Sr2LuV2O7 (I4mm)

The starting structure is that of Sr2NdMn2O7 (I4mm), with Mn replaced by V, and Nd replaced by Lu.

VASP relaxed the atoms and the lattice in PBE+U, with PBE PAW potentials (O, V_pv, Sr_sv, Lu_3), a 520 eV cutoff, Gaussian smearing of 0.05 eV, U = 3.25 eV on V d and 4×4×4 k-points along the computed cell's own vectors. r2SCAN was run once at that geometry, with no U, from the same starting spins. The spins are collinear and spin–orbit coupling is left out, so no moment has an orbital part. An atom's moment is the part within a sphere round it, so the atoms' moments needn't add up to the cell's. In a test, such moments on V to Ni lay typically 0.2 to 0.4 μB from measured ordered moments. In a test, a search of spin orders like the one below ended with antiparallel spins for three in four known antiferromagnets, and with parallel ones for seven in eight ferromagnets.

Computing times, on virtual CPUs of a shared server
Method | k-points | Work | Runs | Total CPU time
PBE+U (VASP) | 4×4×4 | 1 cell of 24 atoms, relaxed | 9 | 6.8 h
r2SCAN (VASP) | 4×4×4 | 1 cell of 24 atoms, fixed geometry | 1 | 1.7 h
A total includes any relaxation, mostly from another method's geometry, and further runs for band edges, spin states, other properties or references, whose cells and meshes can differ.

A machine-learned potential finds that the relaxed structure, once disturbed, distorts and gains about 51 meV per atom or more. With the Lu_3 pseudopotential, Lu's bonds to O and F come out up to about 1% shorter than in all-electron runs with the same functional, and volumes up to 4% smaller. The PBE+U formation energy is against the pure elements, each relaxed by the same method but with no U on V. It includes the fitted corrections of Wang et al. (2021) that the Materials Project uses: −0.687 eV for each O and −1.700 eV for each V. In a test on known compounds, such values lay typically 0.05 eV per atom from measured enthalpies, and over 0.18 in one case of ten. It doesn't show whether the crystal is stable against other compounds.

The crystal is tetragonal (I4mm). Its 24-atom cell in fractional coordinates:
a, b, c = 5.563, 5.563, 10.305 Å; α, β, γ = 74.34°, 90°, 90°
O 0.5 0.6962 0.6075
O 0.5 0.2855 0.429
O 0.25 0.8604 0.7793
O 0.75 0.8604 0.7793
O 0.75 0.1523 0.1954
O 0.25 0.1523 0.1954
O 0.5 0.5082 0.9837
O 0 0.1962 0.6075
O 0 0.7855 0.429
O 0.75 0.3604 0.7793
O 0.25 0.3604 0.7793
O 0.25 0.6523 0.1954
O 0.75 0.6523 0.1954
O 0 0.0082 0.9837
V 0.5 0.6003 0.7993
V 0.5 0.3986 0.2028
V 0 0.1003 0.7993
V 0 0.8986 0.2028
Sr 0.5 0.9924 0.0152
Sr 0.5 0.8137 0.3727
Sr 0 0.4924 0.0152
Sr 0 0.3137 0.3727
Lu 0.5 0.1798 0.6405
Lu 0 0.6798 0.6405

Spin moments in μB, in the same order of atoms:
PBE+U: −0.02 0.00 0.00 0.00 0.00 0.00 −0.03 0.02 0.00 0.00 0.00 0.00 0.00 0.03 0.98 −1.80 −0.98 1.80 0.00 0.00 0.00 0.00 0.00 0.00
r2SCAN: −0.03 0.00 0.00 0.00 0.00 0.00 −0.04 0.03 0.00 0.00 0.00 0.00 0.00 0.04 0.93 −1.66 −0.93 1.66 0.00 0.00 0.00 0.00 0.00 0.00

Property | Method and value
Net spin moment of the 24-atom cell | PBE+U gives 0.00 μB, r2SCAN gives 0.00 μB
Formation energy | PBE+U gives −3.080 eV/atom
Volume | PBE+U gives 12.79 Å³ per atom

In PBE+U the state given has antiparallel spins that cancel, and a gap at the computed k-points. Its spins started with sizes of 3 μB on V. The cell was doubled to hold this order. The crystal was first relaxed from a start with parallel spins, and two other patterns of signs were then tried at that geometry. The lower lay 57 meV per atom of V below the first state, so it was relaxed in its turn and is the one given. The first had parallel spins, with a net moment of 6.00 μB for this cell. An order that wasn't tried may lie lower. The relaxation kept the symmetry of the atoms and their starting spins. Any distortions of under 0.02 Å were then averaged out.